AuZrP2 (P4/nmm)

This crystal was built from CuZrP2 (P4/nmm) by replacing Cu by Au.

r2SCAN: meta-GGA DFT (our DFT code), gave the structure
HSE06: hybrid DFT (our DFT code), at the r2SCAN geometry
PBEsol: plane-wave DFT (our DFT code), relaxed for itself
MACE-MPA-0: machine-learned potential, relaxed for itself

Computing times, on virtual CPUs of a shared AMD EPYC server
Method | k-points | One run
r2SCAN (our DFT code) | 11×11×5 | 39 s on 1 CPU
r2SCAN (GPAW) | 11×11×5 | not given
PBEsol (our DFT code) | 11×11×5 | 29 s on 1 CPU
SCAN (GPAW) | 11×11×5 | not given
MS-B86bl (VASP) | 11×11×5 | not given
HSE06 (our DFT code) | 9×9×4 | 67 s on 6 CPUs
MACE-MPA-0 | n/a | under 1 s on 1 CPU
One run is the wall time to compute the 8-atom cell from scratch, at fixed geometry with those k-points, plus any analysis of its bands, orbitals and charges, which differs between methods.

A machine-learned potential finds that this structure, once disturbed, distorts and gains at least 108 meV per atom. The formation energy's elemental references include orthorhombic P. HSE06 tends to make a metal's bands too wide and its moments too large, so a GGA is often nearer to measurement. The density of states is a broadened average over interpolated bands, and can be 20% or more from the value at the Fermi level itself.

The crystal is tetragonal (P4/nmm). Its primitive cell in JSON:
{"lattice_angstrom": [[3.7428, 0.0, 0.0], [0.0, 3.7428, 0.0], [0.0, 0.0, 9.8096]], "species": ["P", "P", "P", "P", "Au", "Au", "Zr", "Zr"], "fractional": [[0.0, 0.0, 0.5], [0.5, 0.5, 0.5], [0.5, 0.0, 0.7913], [0.0, 0.5, 0.2087], [0.0, 0.0, 0.0], [0.5, 0.5, 0.0], [0.5, 0.0, 0.2976], [0.0, 0.5, 0.7024]]}

Property | r2SCAN | HSE06 | PBEsol | MACE-MPA-0
Formation energy (eV/atom) | −0.616 | n/a | −0.648 | −0.572
Volume per atom (Å³) | 17.18 | n/a | 16.55 | 16.94
Density of states at E_F (states/eV per atom) | 0.36 | 0.28 | 0.38 | n/a
Highest phonon at Γ (cm⁻¹) | n/a | n/a | 328 | 269

It has no band gap in r2SCAN. It has none in HSE06 either.

At 0 K, PBEsol finds it unstable, with imaginary vibration at the zone centre (down to 87i cm⁻¹).